Relaxed structures: Si2GeSn

Hydrostatic pressure was applied to Si2GeSn. The atoms and the lattice relaxed at each pressure.

Si2GeSn (P3m1), relaxed in r2SCAN (VASP):
{"group": "P3m1", "cell": {"a": 4.055, "c": 6.76}, "sites": [["Ge", "1a", 0, 0, 0.9158], ["Si", "1a", 0, 0, 0.5601], ["Si", "1c", "2/3", "1/3", 0.455], ["Sn", "1c", "2/3", "1/3", 0.0692]]}

Si2GeSn (P3m1), relaxed in optB88-vdW (VASP):
{"group": "P3m1", "cell": {"a": 4.087, "c": 6.823}, "sites": [["Ge", "1a", 0, 0, 0.9152], ["Si", "1a", 0, 0, 0.5594], ["Si", "1c", "2/3", "1/3", 0.4554], ["Sn", "1c", "2/3", "1/3", 0.07]]}

Si2GeSn (P3m1), relaxed in OFR2 (VASP):
{"group": "P3m1", "cell": {"a": 4.039, "c": 6.737}, "sites": [["Ge", "1a", 0, 0, 0.9159], ["Si", "1a", 0, 0, 0.5598], ["Si", "1c", "2/3", "1/3", 0.4548], ["Sn", "1c", "2/3", "1/3", 0.0695]]}

Si2GeSn (P3m1), relaxed in SCAN (VASP):
{"group": "P3m1", "cell": {"a": 4.044, "c": 6.74}, "sites": [["Ge", "1a", 0, 0, 0.9159], ["Si", "1a", 0, 0, 0.5601], ["Si", "1c", "2/3", "1/3", 0.455], ["Sn", "1c", "2/3", "1/3", 0.069]]}

Si2GeSn (P3m1), at 0.5 GPa, relaxed in r2SCAN (VASP):
{"group": "P3m1", "cell": {"a": 4.046, "c": 6.746}, "sites": [["Ge", "1a", 0, 0, 0.9156], ["Si", "1a", 0, 0, 0.5599], ["Si", "1c", "2/3", "1/3", 0.4551], ["Sn", "1c", "2/3", "1/3", 0.0694]]}

Si2GeSn (P3m1), at 0.5 GPa, relaxed in PBEsol (Quantum ESPRESSO):
{"group": "P3m1", "cell": {"a": 4.032, "c": 6.726}, "sites": [["Ge", "1a", 0, 0, 0.9146], ["Si", "1a", 0, 0, 0.5586], ["Si", "1c", "2/3", "1/3", 0.4559], ["Sn", "1c", "2/3", "1/3", 0.0709]]}

Si2GeSn (P3m1), at 0.5 GPa, relaxed in optB88-vdW (VASP):
{"group": "P3m1", "cell": {"a": 4.075, "c": 6.808}, "sites": [["Ge", "1a", 0, 0, 0.915], ["Si", "1a", 0, 0, 0.5592], ["Si", "1c", "2/3", "1/3", 0.4555], ["Sn", "1c", "2/3", "1/3", 0.0703]]}

Si2GeSn (P3m1), at 0.5 GPa, relaxed in OFR2 (VASP):
{"group": "P3m1", "cell": {"a": 4.029, "c": 6.722}, "sites": [["Ge", "1a", 0, 0, 0.9157], ["Si", "1a", 0, 0, 0.5597], ["Si", "1c", "2/3", "1/3", 0.4549], ["Sn", "1c", "2/3", "1/3", 0.0697]]}

Si2GeSn (P3m1), at 1 GPa, relaxed in r2SCAN (VASP):
{"group": "P3m1", "cell": {"a": 4.036, "c": 6.732}, "sites": [["Ge", "1a", 0, 0, 0.9154], ["Si", "1a", 0, 0, 0.5598], ["Si", "1c", "2/3", "1/3", 0.4551], ["Sn", "1c", "2/3", "1/3", 0.0696]]}

Si2GeSn (P3m1), at 1 GPa, relaxed in PBEsol (Quantum ESPRESSO):
{"group": "P3m1", "cell": {"a": 4.022, "c": 6.712}, "sites": [["Ge", "1a", 0, 0, 0.9144], ["Si", "1a", 0, 0, 0.5585], ["Si", "1c", "2/3", "1/3", 0.456], ["Sn", "1c", "2/3", "1/3", 0.0711]]}

Si2GeSn (P3m1), at 1 GPa, relaxed in optB88-vdW (VASP):
{"group": "P3m1", "cell": {"a": 4.064, "c": 6.792}, "sites": [["Ge", "1a", 0, 0, 0.9148], ["Si", "1a", 0, 0, 0.5591], ["Si", "1c", "2/3", "1/3", 0.4555], ["Sn", "1c", "2/3", "1/3", 0.0706]]}

Si2GeSn (P3m1), at 1 GPa, relaxed in OFR2 (VASP):
{"group": "P3m1", "cell": {"a": 4.019, "c": 6.709}, "sites": [["Ge", "1a", 0, 0, 0.9154], ["Si", "1a", 0, 0, 0.5596], ["Si", "1c", "2/3", "1/3", 0.455], ["Sn", "1c", "2/3", "1/3", 0.07]]}

Si2GeSn (P3m1), at 1.5 GPa, relaxed in r2SCAN (VASP):
{"group": "P3m1", "cell": {"a": 4.027, "c": 6.719}, "sites": [["Ge", "1a", 0, 0, 0.9152], ["Si", "1a", 0, 0, 0.5597], ["Si", "1c", "2/3", "1/3", 0.4552], ["Sn", "1c", "2/3", "1/3", 0.0699]]}

Si2GeSn (P3m1), at 1.5 GPa, relaxed in PBEsol (Quantum ESPRESSO):
{"group": "P3m1", "cell": {"a": 4.012, "c": 6.699}, "sites": [["Ge", "1a", 0, 0, 0.9142], ["Si", "1a", 0, 0, 0.5583], ["Si", "1c", "2/3", "1/3", 0.4561], ["Sn", "1c", "2/3", "1/3", 0.0714]]}

Si2GeSn (P3m1), at 1.5 GPa, relaxed in optB88-vdW (VASP):
{"group": "P3m1", "cell": {"a": 4.053, "c": 6.778}, "sites": [["Ge", "1a", 0, 0, 0.9145], ["Si", "1a", 0, 0, 0.559], ["Si", "1c", "2/3", "1/3", 0.4556], ["Sn", "1c", "2/3", "1/3", 0.0708]]}

Si2GeSn (P3m1), at 1.5 GPa, relaxed in OFR2 (VASP):
{"group": "P3m1", "cell": {"a": 4.009, "c": 6.695}, "sites": [["Ge", "1a", 0, 0, 0.9152], ["Si", "1a", 0, 0, 0.5594], ["Si", "1c", "2/3", "1/3", 0.4552], ["Sn", "1c", "2/3", "1/3", 0.0702]]}

Si2GeSn (P3m1), at 1.5 GPa, relaxed in SCAN (VASP):
{"group": "P3m1", "cell": {"a": 4.019, "c": 6.699}, "sites": [["Ge", "1a", 0, 0, 0.9158], ["Si", "1a", 0, 0, 0.5598], ["Si", "1c", "2/3", "1/3", 0.4552], ["Sn", "1c", "2/3", "1/3", 0.0693]]}
